Relaxed structures: Fe3PtNi4

A uniaxial stress strained Fe3PtNi4 along [100]. Positive strain is tensile. Indices refer to the conventional cell of the ordered crystal (Pmmm). On the tetragonal axes of the simpler crystal in which Fe and Pt aren't told apart, [100] is of the type <100>. The atoms and the rest of the lattice relaxed, so that the only stress is the imposed one.

Fe3PtNi4 (Pmmm), -1% uniaxial strain along [100], spin-polarized, relaxed in PBEsol (VASP):
{"group": "Pmmm", "cell": {"a": 2.529, "b": 5.037, "c": 7.145}, "sites": [["Fe", "1a", 0, 0, 0], ["Fe", "1c", 0, 0, 0.5], ["Fe", "1g", 0, 0.5, 0.5], ["Ni", "4v", 0.5, 0.2467, 0.2587], ["Pt", "1e", 0, 0.5, 0]]}

Fe3PtNi4 (Pmmm), -0.5% uniaxial strain along [100], spin-polarized, relaxed in PBEsol (VASP):
{"group": "Pmmm", "cell": {"a": 2.542, "b": 5.037, "c": 7.126}, "sites": [["Fe", "1a", 0, 0, 0], ["Fe", "1c", 0, 0, 0.5], ["Fe", "1g", 0, 0.5, 0.5], ["Ni", "4v", 0.5, 0.2467, 0.2587], ["Pt", "1e", 0, 0.5, 0]]}

Fe3PtNi4 (Pmmm), +0.5% uniaxial strain along [100], spin-polarized, relaxed in PBEsol (VASP):
{"group": "Pmmm", "cell": {"a": 2.567, "b": 5.037, "c": 7.085}, "sites": [["Fe", "1a", 0, 0, 0], ["Fe", "1c", 0, 0, 0.5], ["Fe", "1g", 0, 0.5, 0.5], ["Ni", "4v", 0.5, 0.2466, 0.2589], ["Pt", "1e", 0, 0.5, 0]]}

Fe3PtNi4 (Pmmm), +1% uniaxial strain along [100], spin-polarized, relaxed in PBEsol (VASP):
{"group": "Pmmm", "cell": {"a": 2.58, "b": 5.037, "c": 7.065}, "sites": [["Fe", "1a", 0, 0, 0], ["Fe", "1c", 0, 0, 0.5], ["Fe", "1g", 0, 0.5, 0.5], ["Ni", "4v", 0.5, 0.2466, 0.2589], ["Pt", "1e", 0, 0.5, 0]]}

Fe3PtNi4 (Pmmm), +1% uniaxial strain along [100], other dimensions held, spin-polarized, relaxed in PBEsol (VASP):
{"group": "Pmmm", "cell": {"a": 2.58, "b": 5.037, "c": 7.105}, "sites": [["Fe", "1a", 0, 0, 0], ["Fe", "1c", 0, 0, 0.5], ["Fe", "1g", 0, 0.5, 0.5], ["Ni", "4v", 0.5, 0.2469, 0.2588], ["Pt", "1e", 0, 0.5, 0]]}
